Relaxed structures: MgS

In MgS, one Mg atom in 18 was replaced by Li, Mn or Ag. All runs used one cell of 36 atoms, in which the atoms and the lattice relaxed.

Li substituting for Mg in MgS (P63/mmc), 1 in 18, relaxed in PBEsol (VASP):
{"group": "R-3m", "cell": {"a": 10.832, "c": 18.453}, "sites": [["Li", "3a", 0, 0, 0], ["Mg", "3b", 0, 0, 0.5], ["Mg", "6c", 0, 0, 0.163], ["Mg", "6c", 0, 0, 0.3327], ["Mg", "18f", 0, 0.3304, 0], ["Mg", "18g", 0, 0.3364, 0.5], ["S", "18h", 0.11, 0.555, 0.5829], ["S", "18h", 0.1109, 0.5555, 0.2496], ["S", "18h", 0.1109, 0.2219, 0.2504]]}

Mn substituting for Mg in MgS (P63/mmc), 1 in 18, spin-polarized, relaxed in PBEsol (VASP):
{"group": "R-3m", "cell": {"a": 10.872, "c": 18.357}, "sites": [["Mg", "3b", 0, 0, 0.5], ["Mg", "6c", 0, 0, 0.1659], ["Mg", "6c", 0, 0, 0.3332], ["Mg", "18f", 0, 0.3331, 0], ["Mg", "18g", 0, 0.3336, 0.5], ["Mn", "3a", 0, 0, 0], ["S", "18h", 0.1106, 0.2212, 0.9173], ["S", "18h", 0.111, 0.2221, 0.2498], ["S", "18h", 0.1111, 0.5555, 0.25]]}

Ag substituting for Mg in MgS (P63/mmc), 1 in 18, spin-polarized, relaxed in PBEsol (VASP):
{"group": "R-3m", "cell": {"a": 10.895, "c": 18.379}, "sites": [["Ag", "3a", 0, 0, 0], ["Mg", "3b", 0, 0, 0.5], ["Mg", "6c", 0, 0, 0.1647], ["Mg", "6c", 0, 0, 0.3325], ["Mg", "18f", 0, 0.3333, 0], ["Mg", "18g", 0, 0.3313, 0.5], ["S", "18h", 0.1069, 0.5534, 0.582], ["S", "18h", 0.1109, 0.2218, 0.5836], ["S", "18h", 0.1111, 0.2222, 0.2499]]}
